Relaxed structures: Sc3IrRhSn

In Sc3IrRhSn, every Sn atom was replaced by Ga, Ge or Pb. Each began in the structure of Sc3IrRhSn, and the atoms and the lattice relaxed within its symmetry.

Sc3IrRhSn (I4/mmm), relaxed in GAM (VASP):
{"group": "I4/mmm", "cell": {"a": 4.583, "c": 21.763}, "sites": [["Ir", "4e", 0, 0, 0.1726], ["Rh", "4e", 0, 0, 0.3266], ["Sc", "4d", 0, 0.5, 0.25], ["Sc", "8g", 0, 0.5, 0.098], ["Sn", "2a", 0, 0, 0], ["Sn", "2b", 0, 0, 0.5]]}

Sc3IrRhGa (I4/mmm), relaxed in PBEsol (VASP):
{"group": "I4/mmm", "cell": {"a": 4.571, "c": 19.402}, "sites": [["Ga", "2a", 0, 0, 0], ["Ga", "2b", 0, 0, 0.5], ["Ir", "4e", 0, 0, 0.1669], ["Rh", "4e", 0, 0, 0.3323], ["Sc", "4d", 0, 0.5, 0.25], ["Sc", "8g", 0, 0.5, 0.0884]]}

Sc3IrRhGa (I4/mmm), relaxed in GAM (VASP):
{"group": "I4/mmm", "cell": {"a": 4.651, "c": 19.686}, "sites": [["Ga", "2a", 0, 0, 0], ["Ga", "2b", 0, 0, 0.5], ["Ir", "4e", 0, 0, 0.1666], ["Rh", "4e", 0, 0, 0.3322], ["Sc", "4d", 0, 0.5, 0.25], ["Sc", "8g", 0, 0.5, 0.0869]]}

Sc3IrRhGe (I4/mmm), relaxed in PBEsol (VASP):
{"group": "I4/mmm", "cell": {"a": 4.439, "c": 20.688}, "sites": [["Ge", "2a", 0, 0, 0], ["Ge", "2b", 0, 0, 0.5], ["Ir", "4e", 0, 0, 0.1685], ["Rh", "4e", 0, 0, 0.331], ["Sc", "4d", 0, 0.5, 0.25], ["Sc", "8g", 0, 0.5, 0.0902]]}

Sc3IrRhGe (I4/mmm), relaxed in GAM (VASP) (doubtful: it relaxed to a cell whose proportions differ from the given one's by over 8%):
{"group": "I4/mmm", "cell": {"a": 4.672, "c": 19.467}, "sites": [["Ge", "2a", 0, 0, 0], ["Ge", "2b", 0, 0, 0.5], ["Ir", "4e", 0, 0, 0.1651], ["Rh", "4e", 0, 0, 0.3341], ["Sc", "4d", 0, 0.5, 0.25], ["Sc", "8g", 0, 0.5, 0.086]]}

Sc3IrRhPb (I4/mmm), relaxed in PBEsol (VASP):
{"group": "I4/mmm", "cell": {"a": 4.47, "c": 22.665}, "sites": [["Ir", "4e", 0, 0, 0.1758], ["Pb", "2a", 0, 0, 0], ["Pb", "2b", 0, 0, 0.5], ["Rh", "4e", 0, 0, 0.3228], ["Sc", "4d", 0, 0.5, 0.25], ["Sc", "8g", 0, 0.5, 0.1063]]}

Sc3IrRhPb (I4/mmm), relaxed in GAM (VASP):
{"group": "I4/mmm", "cell": {"a": 4.602, "c": 22.684}, "sites": [["Ir", "4e", 0, 0, 0.176], ["Pb", "2a", 0, 0, 0], ["Pb", "2b", 0, 0, 0.5], ["Rh", "4e", 0, 0, 0.3226], ["Sc", "4d", 0, 0.5, 0.25], ["Sc", "8g", 0, 0.5, 0.1045]]}

Sc3IrRhGa (I4/mmm), held on the lattice of Sc3IrRhSn, relaxed in r2SCAN (VASP):
{"group": "I4/mmm", "cell": {"a": 4.473, "c": 22.549}, "sites": [["Ga", "2a", 0, 0, 0], ["Ga", "2b", 0, 0, 0.5], ["Ir", "4e", 0, 0, 0.1714], ["Rh", "4e", 0, 0, 0.3281], ["Sc", "4d", 0, 0.5, 0.25], ["Sc", "8g", 0, 0.5, 0.0969]]}

Sc3IrRhGa (I4/mmm), held on the lattice of Sc3IrRhSn, relaxed in PBEsol (VASP):
{"group": "I4/mmm", "cell": {"a": 4.428, "c": 22.353}, "sites": [["Ga", "2a", 0, 0, 0], ["Ga", "2b", 0, 0, 0.5], ["Ir", "4e", 0, 0, 0.1714], ["Rh", "4e", 0, 0, 0.3281], ["Sc", "4d", 0, 0.5, 0.25], ["Sc", "8g", 0, 0.5, 0.0967]]}

Sc3IrRhGa (I4/mmm), held on the lattice of Sc3IrRhSn, relaxed in GAM (VASP):
{"group": "I4/mmm", "cell": {"a": 4.583, "c": 21.764}, "sites": [["Ga", "2a", 0, 0, 0], ["Ga", "2b", 0, 0, 0.5], ["Ir", "4e", 0, 0, 0.1699], ["Rh", "4e", 0, 0, 0.3295], ["Sc", "4d", 0, 0.5, 0.25], ["Sc", "8g", 0, 0.5, 0.0919]]}
